Hexagonal NaZnBi from first principles

This crystal was derived from NaZnSb (P63mc) by replacing Sb by Bi.

The geometry is from PBEsol (VASP, 450 eV cutoff) under symmetry constraints. Values from the machine-learned potential PET-OMat-S follow a separate relaxation.

Computing times, on virtual CPUs of a shared Intel Xeon server
Method | k-points | One run
PBEsol (VASP) | 10×10×6 | not given
r2SCAN (GPAW) | 10×10×6 | 2.8 min on 8 CPUs
HSE06 (VASP) | 10×10×6 | not given
PET-OMat-S | n/a | under 1 s on 1 CPU
One run is the wall time to compute the 6-atom cell from scratch, at fixed geometry with those k-points, plus any analysis of its bands, orbitals and charges, which differs between methods. HSE06 (VASP) takes its exact exchange from every second k-point along each axis.

The density of states is a broadened average over interpolated bands, and can be 20% or more from the value at the Fermi level itself.

{"space_group": "P63mc (No. 186)", "abc_angstrom": [4.695, 4.695, 7.552], "angles": [90, 90, 120], "sites": [["Na", "2a", 0, 0, 0.0029], ["Zn", "2b", 0.3333, 0.6667, 0.1752], ["Bi", "2b", 0.6667, 0.3333, 0.2837]]}

Formation energy (eV/atom): PBEsol gives −0.188, PET-OMat-S gives −0.182
Volume per atom (Å³): PBEsol gives 24.03, PET-OMat-S gives 25.64
Bulk modulus (GPa): PBEsol gives 39, PET-OMat-S gives 32
Density of states at E_F (states/eV per atom): PBEsol gives 0.05
Shear modulus (GPa): PBEsol gives 23, PET-OMat-S gives 18
Debye temperature from elasticity (K): PBEsol gives 212, PET-OMat-S gives 188
Highest phonon at Γ (cm⁻¹): PBEsol gives 176, PET-OMat-S gives 160

It has no band gap in PBEsol.

A sample of this composition has been made, with a cell that fits P4/nmm (Shilov et al., 2020).

At 0 K, PBEsol finds no imaginary vibration at the zone centre.